Crystal record: Cr3SnO8 (C2/m)

The starting structure is that of CrO2 (Pnnm), with 1/4 of the Cr replaced by Sn in one ordered arrangement.

Structure relaxed by LDA in the program VASP. Relaxed separately: the machine-learned potential MACE-MPA-0.

Computing times, on virtual CPUs of a shared server
Method | k-points | One run
LDA (VASP) | 7×7×7 | 2.9 min on 8 CPUs
MACE-MPA-0 | n/a | under 1 s on 1 CPU
One run is the wall time to compute the 12-atom cell from scratch, at fixed geometry with those k-points, plus any analysis of its bands, orbitals and charges, which differs between methods.

The density of states is a broadened average over interpolated bands, and can be 20% or more from the value at the Fermi level itself. LDA often misses the gap of magnetic compounds like this one. Bulk Cr3SnO8 was computed with parallel spins. At its relaxed geometry under LDA, one antiparallel start ends about 70 meV per magnetic atom higher, and no other order was tried. The k-mesh alone can make changes of about 3% in the density of states, so its trend here is hardly resolved.

Monoclinic, C2/m (No. 12), with a = 8.812 Å, b = 5.923 Å, c = 4.483 Å, β = 90.3°
O 4i (0.654, 0, 0.200), 8j (0.395, 0.231, 0.302), 4i (0.150, 0, 0.163)
Cr 2d (0, 1/2, 1/2), 4e (1/4, 1/4, 0)
Sn 2c (0, 0, 1/2)

At 0 K, MACE-MPA-0 finds no imaginary vibration at the zone centre.

Property | Method and value
Formation energy (eV/atom) | LDA gives −2.134
Spin moment per atom (μB) | LDA gives 0.50
Volume per atom (Å³) | LDA gives 9.75, MACE-MPA-0 gives 10.72
Bulk modulus (GPa) | MACE-MPA-0 gives 175
Density of states within 0.4 eV of E_F (states/eV per atom) | LDA gives 0.35

It has no band gap in LDA, and the states at the Fermi level are mainly Cr d and O p.